Relaxed structures: ThPt2Ge2

In ThPt2Ge2, every Pt atom was replaced by Co, Ni or Au. Each began in the structure of ThPt2Ge2, and the atoms and the lattice relaxed within its symmetry.

ThPt2Ge2 (P4/nmm), unstable to distortion according to a learned potential, relaxed in r2SCAN+SOC:
{"group": "P4/nmm", "origin": 2, "cell": {"a": 4.375, "c": 9.925}, "sites": [["Ge", "2b", 0.25, 0.75, 0.5], ["Ge", "2c", 0.25, 0.25, 0.868], ["Pt", "2a", 0.25, 0.75, 0], ["Pt", "2c", 0.25, 0.25, 0.6211], ["Th", "2c", 0.25, 0.25, 0.2455]]}

ThCo2Ge2 (P4/nmm), spin-polarized, relaxed in PBEsol:
{"group": "P4/nmm", "origin": 2, "cell": {"a": 4.078, "c": 9.592}, "sites": [["Co", "2a", 0.25, 0.75, 0], ["Co", "2c", 0.25, 0.25, 0.6275], ["Ge", "2b", 0.25, 0.75, 0.5], ["Ge", "2c", 0.25, 0.25, 0.872], ["Th", "2c", 0.25, 0.25, 0.2498]]}

ThNi2Ge2 (P4/nmm), relaxed in PBEsol:
{"group": "P4/nmm", "origin": 2, "cell": {"a": 4.139, "c": 9.481}, "sites": [["Ge", "2b", 0.25, 0.75, 0.5], ["Ge", "2c", 0.25, 0.25, 0.8724], ["Ni", "2a", 0.25, 0.75, 0], ["Ni", "2c", 0.25, 0.25, 0.6228], ["Th", "2c", 0.25, 0.25, 0.2443]]}

ThAu2Ge2 (P4/nmm), unstable to distortion according to a learned potential, relaxed in PBEsol:
{"group": "P4/nmm", "origin": 2, "cell": {"a": 4.439, "c": 10.213}, "sites": [["Au", "2a", 0.25, 0.75, 0], ["Au", "2c", 0.25, 0.25, 0.6301], ["Ge", "2b", 0.25, 0.75, 0.5], ["Ge", "2c", 0.25, 0.25, 0.8695], ["Th", "2c", 0.25, 0.25, 0.2463]]}

ThAu2Ge2 (P4/nmm), unstable to distortion according to a learned potential, relaxed in r2SCAN+SOC:
{"group": "P4/nmm", "origin": 2, "cell": {"a": 4.475, "c": 10.23}, "sites": [["Au", "2a", 0.25, 0.75, 0], ["Au", "2c", 0.25, 0.25, 0.6299], ["Ge", "2b", 0.25, 0.75, 0.5], ["Ge", "2c", 0.25, 0.25, 0.8698], ["Th", "2c", 0.25, 0.25, 0.245]]}

ThAu2Ge2 (P4/nmm), held on the lattice of ThPt2Ge2, relaxed in r2SCAN:
{"group": "P4/nmm", "origin": 2, "cell": {"a": 4.388, "c": 9.898}, "sites": [["Au", "2a", 0.25, 0.75, 0], ["Au", "2c", 0.25, 0.25, 0.6273], ["Ge", "2b", 0.25, 0.75, 0.5], ["Ge", "2c", 0.25, 0.25, 0.8697], ["Th", "2c", 0.25, 0.25, 0.2488]]}

ThAu2Ge2 (P4/nmm), held on the lattice of ThPt2Ge2, relaxed in PBEsol:
{"group": "P4/nmm", "origin": 2, "cell": {"a": 4.353, "c": 9.862}, "sites": [["Au", "2a", 0.25, 0.75, 0], ["Au", "2c", 0.25, 0.25, 0.6279], ["Ge", "2b", 0.25, 0.75, 0.5], ["Ge", "2c", 0.25, 0.25, 0.8698], ["Th", "2c", 0.25, 0.25, 0.2493]]}
